Monoclinic Ba3CoIrO6 from first principles

The starting structure is that of Sr3ZnIrO6 (R-3c), with Zn replaced by Co, and Sr replaced by Ba.

VASP relaxed the atoms and the lattice in PBE+U, with PBE PAW potentials (O, Co, Ba_sv_GW, Ir), a 520 eV cutoff, Gaussian smearing of 0.05 eV, U = 3.32 eV on Co d and 3×3×3 k-points along the computed cell's own vectors. r2SCAN was run once at that geometry, with no U, from the same starting spins. The spins are collinear and spin–orbit coupling is left out, so no moment has an orbital part. An atom's moment is the part within a sphere round it, so the atoms' moments needn't add up to the cell's. In a test, such moments on V to Ni lay typically 0.2 to 0.4 μB from measured ordered moments.

Computing times, on virtual CPUs of a shared Intel Xeon server
Method | k-points | Work | Runs | Total CPU time
PBE+U (VASP) | 3×3×3 | 1 cell of 22 atoms, relaxed | 15 | 12 h
r2SCAN (VASP) | 3×3×3 | 1 cell of 22 atoms, fixed geometry | 1 | 5.4 h
A total includes any relaxation, mostly from another method's geometry, and further runs for band edges, spin states, other properties or references, whose cells and meshes can differ.

In a metal, r2SCAN tends to overstate moments. The PBE+U formation energy is against the pure elements, each relaxed by the same method but with no U on Co. It includes the fitted corrections of Wang et al. (2021) that the Materials Project uses: −0.687 eV for each O and −1.638 eV for each Co. In a test on known compounds, such values lay typically 0.05 eV per atom from measured enthalpies, and over 0.18 in one case of ten. It doesn't show whether the crystal is stable against other compounds.

Property | Method and value
Net spin moment of the 22-atom cell | PBE+U gives 4.00 μB, r2SCAN gives 8.00 μB
Formation energy | PBE+U gives −2.281 eV/atom
Volume | PBE+U gives 15.67 Å³ per atom

In PBE+U the state given has antiparallel spins that don't cancel, and no gap or one of under 0.1 eV. Its spins started with sizes of 4 μB on Co and 1 μB on Ir. The crystal was first relaxed from a start with parallel spins, and two other patterns of signs were then tried at that geometry. Both ended with much the same moments as the first. An order that wasn't tried may lie lower. While the symmetry was kept, the lowest of these states had partly filled d levels and no gap. So it was relaxed again with no symmetry, which lets the d orbitals fill otherwise. That lowered it by 62 meV per atom, and gave the structure and values here. The orders weren't compared again. Any distortions of under 0.02 Å were then averaged out. The crystal started in the space group R-3c and ended in C2/c. That change may belong to this one state at 0 K, and need not be seen in a sample. r2SCAN reached another spin state than PBE+U did.

The crystal is monoclinic (C2/c). Its 22-atom cell in POSCAR format:
Ba3CoIrO6
1.0
5.109 2.9497 3.9041
-5.0517 2.9325 3.8418
0.0138 -5.8412 3.8418
O Co Ba Ir
12 2 6 2
Direct
0.2734 0.9729 0.1026
0.0979 0.2769 0.9735
0.9594 0.0935 0.2753
0.5386 0.224 0.4058
0.4001 0.5258 0.2224
0.2245 0.3967 0.5264
0.7245 0.0254 0.8977
0.9001 0.7213 0.0268
0.0386 0.9048 0.725
0.4594 0.7743 0.5945
0.7734 0.6016 0.4739
0.5979 0.4725 0.778
0.749 0.7421 0.7572
0.249 0.2561 0.2432
0.6078 0.888 0.252
0.249 0.6116 0.8877
0.8901 0.2473 0.6113
0.3901 0.1103 0.7483
0.749 0.3866 0.1127
0.1078 0.751 0.389
0.499 0.4991 0.5002
0.999 0.9991 0.0002

Spin moments in μB, in the same order of atoms:
PBE+U: −0.01 0.00 −0.04 −0.04 0.01 −0.01 −0.01 0.00 −0.04 −0.04 −0.01 0.01 2.65 2.65 0.00 0.00 0.00 0.00 0.00 0.00 −0.56 −0.56
r2SCAN: 0.09 0.10 0.10 0.10 0.10 0.09 0.09 0.10 0.10 0.10 0.09 0.10 2.70 2.71 0.00 0.00 0.00 0.00 0.00 0.00 0.63 0.63